Relaxed structures: Cd2HgS3

One point defect at a time was put into Cd2HgS3: Cd vacancy (site 2 of 2); S-on-Hg antisite; H interstitial. The perfect cell has 36 atoms. Its lattice was held, and the atoms relaxed.

Cd2HgS3 (P63mc), relaxed in r2SCAN+D3(BJ):
{"group": "P6_3mc", "cell": {"a": 4.153, "c": 20.261}, "sites": [["Cd", "2b", "1/3", "2/3", 0.4992], ["Cd", "2b", "1/3", "2/3", 0.8335], ["Hg", "2b", "1/3", "2/3", 0.1673], ["S", "2b", "1/3", "2/3", 0.2935], ["S", "2b", "1/3", "2/3", 0.6246], ["S", "2b", "1/3", "2/3", 0.9589]]}

A neutral Cd vacancy (site 2 of 2) in Cd2HgS3 (P63mc), 36-atom cell, spin-polarized, relaxed in r2SCAN:
{"group": "P31m", "cell": {"a": 7.232, "c": 20.362}, "sites": [["Cd", "1a", 0, 0, 0.9996], ["Cd", "2b", "1/3", "2/3", 0.0015], ["Cd", "2b", "1/3", "2/3", 0.3317], ["Cd", "3c", 0, 0.6656, 0.8334], ["Cd", "3c", 0, 0.6767, 0.4943], ["Hg", "1a", 0, 0, 0.6665], ["Hg", "2b", "1/3", "2/3", 0.6647], ["Hg", "3c", 0, 0.6694, 0.175], ["S", "1a", 0, 0, 0.1247], ["S", "1a", 0, 0, 0.4524], ["S", "1a", 0, 0, 0.793], ["S", "2b", "1/3", "2/3", 0.1266], ["S", "2b", "1/3", "2/3", 0.4589], ["S", "2b", "1/3", "2/3", 0.7917], ["S", "3c", 0, 0.6657, 0.9588], ["S", "3c", 0, 0.6676, 0.6229], ["S", "3c", 0, 0.6735, 0.2963]]}

A neutral Cd vacancy (site 2 of 2) in Cd2HgS3 (P63mc), 36-atom cell, spin-polarized, relaxed in PBEsol (doubtful):
{"group": "P31m", "cell": {"a": 7.164, "c": 20.184}, "sites": [["Cd", "1a", 0, 0, 0.0005], ["Cd", "2b", "1/3", "2/3", 0.0016], ["Cd", "2b", "1/3", "2/3", 0.3311], ["Cd", "3c", 0, 0.6659, 0.8336], ["Cd", "3c", 0, 0.6784, 0.4941], ["Hg", "1a", 0, 0, 0.666], ["Hg", "2b", "1/3", "2/3", 0.6646], ["Hg", "3c", 0, 0.668, 0.1754], ["S", "1a", 0, 0, 0.1255], ["S", "1a", 0, 0, 0.4501], ["S", "1a", 0, 0, 0.7926], ["S", "2b", "1/3", "2/3", 0.1267], ["S", "2b", "1/3", "2/3", 0.4588], ["S", "2b", "1/3", "2/3", 0.7916], ["S", "3c", 0, 0.6661, 0.959], ["S", "3c", 0, 0.6674, 0.6227], ["S", "3c", 0, 0.676, 0.2968]]}

A neutral Cd vacancy (site 2 of 2) in Cd2HgS3 (P63mc), 36-atom cell, spin-polarized, relaxed in r2SCAN+D3(BJ):
{"group": "P31m", "cell": {"a": 7.194, "c": 20.261}, "sites": [["Cd", "1a", 0, 0, 0.0006], ["Cd", "2b", "1/3", "2/3", 0.6686], ["Cd", "2b", "1/3", "2/3", 0.9977], ["Cd", "3c", 0, 0.3214, 0.5064], ["Cd", "3c", 0, 0.3353, 0.1666], ["Hg", "1a", 0, 0, 0.3328], ["Hg", "2b", "1/3", "2/3", 0.3362], ["Hg", "3c", 0, 0.3297, 0.824], ["S", "1a", 0, 0, 0.2067], ["S", "1a", 0, 0, 0.5507], ["S", "1a", 0, 0, 0.8755], ["S", "2b", "1/3", "2/3", 0.2089], ["S", "2b", "1/3", "2/3", 0.541], ["S", "2b", "1/3", "2/3", 0.8726], ["S", "3c", 0, 0.3214, 0.7025], ["S", "3c", 0, 0.3315, 0.3778], ["S", "3c", 0, 0.3348, 0.0411]]}

A neutral S-on-Hg antisite in Cd2HgS3 (P63mc), 36-atom cell, relaxed in r2SCAN:
36
Lattice="-6.2633 3.6161 0 -6.2633 -3.6161 0 0 0 20.3616" pbc="T T T"
Cd -6.553 -1.262 0.021
S -9.899 -1.484 2.344
S -5.857 -1.248 2.432
S -8.365 1.763 2.475
Hg -5.909 1.202 3.265
S -9.602 0.385 3.352
Hg -7.429 -1.876 4.048
S -6.281 1.363 5.867
S -4.312 -2.163 6.039
S -8.39 -2.238 6.185
Cd -2.152 -1.161 6.735
Cd -10.572 -0.914 6.777
Cd -6.234 -0.933 7.028
S -10.509 -1.113 9.338
S -2.123 -1.108 9.322
S -6.332 -1.069 9.526
Cd -4.197 -2.321 10.144
Cd -8.445 -2.334 10.164
Cd -6.324 1.369 10.251
S -4.26 -2.379 12.712
S -2.199 1.24 12.721
S -6.354 1.274 12.784
Hg -6.357 -1.169 13.516
Hg -2.203 -1.153 13.601
Hg -10.512 -1.145 13.623
S -6.404 -1.235 16.108
S -2.222 -1.249 16.162
S -4.296 2.369 16.182
Cd -4.331 -2.435 16.925
Cd -6.395 1.156 16.948
Cd -2.192 1.159 16.949
S -4.441 -2.468 19.47
S -6.449 1.133 19.506
S -2.268 1.067 19.501
Cd -4.354 2.369 20.224
Cd -8.604 2.26 20.281

A neutral S-on-Hg antisite in Cd2HgS3 (P63mc), 36-atom cell, relaxed in PBEsol:
36
Lattice="-6.2046 3.5822 0 -6.2046 -3.5822 0 0 0 20.1839" pbc="T T T"
Cd -6.485 -1.241 0.033
S -9.815 -1.473 2.338
S -5.8 -1.238 2.425
S -8.276 1.798 2.473
Hg -5.857 1.197 3.228
S -9.527 0.424 3.348
Hg -7.441 -1.829 3.98
S -6.217 1.333 5.812
S -4.256 -2.172 5.928
S -8.323 -2.233 6.138
Cd -2.127 -1.169 6.671
Cd -10.473 -0.924 6.73
Cd -6.17 -0.958 6.927
S -2.106 -1.103 9.231
S -10.408 -1.101 9.261
S -6.262 -1.068 9.413
Cd -8.356 -2.314 10.067
Cd -4.156 -2.298 10.071
Cd -6.265 1.343 10.146
S -4.22 -2.356 12.609
S -2.173 1.227 12.602
S -6.295 1.255 12.66
Hg -6.3 -1.159 13.415
Hg -10.416 -1.144 13.494
Hg -2.176 -1.143 13.479
S -6.339 -1.221 15.975
S -2.196 -1.233 16.018
S -4.251 2.348 16.034
Cd -4.282 -2.414 16.787
Cd -6.331 1.152 16.809
Cd -2.17 1.15 16.815
S -4.396 -2.439 19.311
S -6.388 1.129 19.343
S -2.243 1.065 19.344
Cd -2.315 -1.337 20.124
Cd -4.312 2.35 20.063

A neutral S-on-Hg antisite in Cd2HgS3 (P63mc), 36-atom cell, relaxed in r2SCAN+D3(BJ):
36
Lattice="-6.23 3.5969 0 -6.23 -3.5969 0 0 0 20.2613" pbc="T T T"
Cd -6.532 -1.264 0.031
S -9.812 -1.485 2.335
S -5.788 -1.251 2.416
S -8.315 1.779 2.493
Hg -5.857 1.202 3.229
S -9.532 0.375 3.36
Hg -7.355 -1.884 4.03
S -6.253 1.361 5.821
S -4.307 -2.134 5.984
S -8.352 -2.221 6.151
Cd -2.149 -1.15 6.683
Cd -10.524 -0.897 6.724
Cd -6.213 -0.911 7
S -10.455 -1.105 9.273
S -2.112 -1.104 9.26
S -6.298 -1.06 9.486
Cd -8.406 -2.323 10.103
Cd -4.171 -2.31 10.09
Cd -6.289 1.371 10.2
S -4.237 -2.368 12.645
S -2.192 1.235 12.65
S -6.32 1.272 12.72
Hg -6.325 -1.16 13.44
Hg -2.194 -1.142 13.535
Hg -10.455 -1.136 13.569
S -6.372 -1.234 16.023
S -2.211 -1.249 16.082
S -4.275 2.349 16.112
Cd -4.31 -2.425 16.846
Cd -6.365 1.141 16.875
Cd -2.177 1.146 16.871
S -4.427 -2.458 19.379
S -6.429 1.122 19.422
S -2.268 1.052 19.411
Cd -4.343 2.353 20.133
Cd -2.343 -1.353 20.211

A neutral H interstitial in Cd2HgS3 (P63mc), 36-atom cell, relaxed in r2SCAN:
37
Lattice="-6.2633 3.6161 0 -6.2633 -3.6161 0 0 0 20.3616" pbc="T T T"
S -2.345 -1.067 2.388
S -6.174 -1.279 2.455
S -4.091 2.357 2.456
H -7.46 1.9 2.685
Hg -8.223 -2.267 3.496
Hg -10.5 1 3.515
Hg -5.695 0.856 3.746
S -8.321 -2.411 6.021
S -10.417 1.19 6.031
S -6.212 1.184 6.178
Cd -2.084 -1.197 6.847
Cd -6.24 -1.258 6.933
Cd -10.372 -1.193 6.933
S -10.379 -1.219 9.445
S -6.22 -1.245 9.445
S -8.319 2.396 9.377
Cd -6.231 1.19 10.194
Cd -10.379 1.193 10.26
Cd -2.044 1.166 10.263
S -6.246 1.197 12.729
S -10.403 1.197 12.783
S -2.06 1.182 12.784
Hg -6.235 -1.203 13.558
Hg -8.309 2.388 13.614
Hg -4.162 2.389 13.558
S -6.254 -1.196 16.142
S -4.179 2.399 16.141
S -8.337 2.403 16.183
Cd -8.342 -2.399 16.892
Cd -10.443 1.192 16.891
Cd -6.248 1.197 16.951
S -10.454 1.195 19.449
S -8.351 -2.393 19.451
S -6.264 1.204 19.516
Cd -2.108 -1.195 20.154
Cd -10.43 -1.198 20.254
Cd -6.265 -1.218 20.253

A neutral H interstitial in Cd2HgS3 (P63mc), 36-atom cell, relaxed in PBEsol:
37
Lattice="-6.2046 3.5822 0 -6.2046 -3.5822 0 0 0 20.1839" pbc="T T T"
S -10.265 -1.219 2.447
S -6.145 -1.245 2.447
S -2.353 -1.029 2.358
H -7.404 1.886 2.699
Hg -8.175 -2.254 3.471
Hg -10.408 1.044 3.47
Hg -5.698 0.904 3.683
S -8.23 -2.402 5.97
S -10.307 1.165 5.97
S -6.143 1.159 6.114
Cd -8.258 2.38 6.788
Cd -6.165 -1.259 6.867
Cd -10.265 -1.196 6.867
S -8.233 2.365 9.295
S -10.278 -1.214 9.359
S -6.156 -1.239 9.358
Cd -6.166 1.171 10.105
Cd -2.019 1.149 10.166
Cd -10.277 1.174 10.166
S -6.183 1.181 12.618
S -10.302 1.18 12.668
S -2.037 1.166 12.668
Hg -6.173 -1.198 13.44
Hg -4.117 2.362 13.44
Hg -8.229 2.362 13.493
S -6.193 -1.188 15.996
S -8.257 2.378 16.037
S -4.136 2.374 15.996
Cd -8.261 -2.379 16.751
Cd -10.343 1.178 16.752
Cd -6.187 1.183 16.805
S -8.269 -2.37 19.285
S -10.355 1.181 19.285
S -6.198 1.19 19.345
Cd -2.081 -1.187 19.979
Cd -10.329 -1.19 20.091
Cd -6.202 -1.207 20.092

A neutral H interstitial in Cd2HgS3 (P63mc), 36-atom cell, relaxed in r2SCAN+D3(BJ):
37
Lattice="-6.23 3.5969 0 -6.23 -3.5969 0 0 0 20.2613" pbc="T T T"
S -6.131 -1.265 2.438
S -2.318 -1.062 2.382
S -4.058 2.339 2.44
H -7.397 1.88 2.664
Hg -8.163 -2.256 3.478
Hg -10.431 0.994 3.485
Hg -5.674 0.866 3.737
S -8.286 -2.397 5.989
S -10.372 1.185 5.992
S -6.19 1.179 6.161
Cd -2.086 -1.189 6.81
Cd -6.215 -1.255 6.9
Cd -10.323 -1.181 6.9
S -8.278 2.384 9.328
S -10.322 -1.212 9.4
S -6.187 -1.243 9.4
Cd -6.199 1.183 10.132
Cd -10.323 1.186 10.216
Cd -2.033 1.156 10.216
S -10.346 1.191 12.725
S -6.214 1.191 12.657
S -2.05 1.173 12.725
Hg -6.202 -1.193 13.49
Hg -4.143 2.373 13.49
Hg -8.26 2.373 13.555
S -6.222 -1.188 16.06
S -8.292 2.389 16.108
S -4.159 2.384 16.06
Cd -8.298 -2.386 16.806
Cd -10.39 1.184 16.806
Cd -6.214 1.189 16.875
S -8.309 -2.38 19.352
S -4.171 -2.407 19.351
S -6.232 1.199 19.425
Cd -2.1 -1.187 20.06
Cd -10.376 -1.189 20.155
Cd -6.235 -1.212 20.154
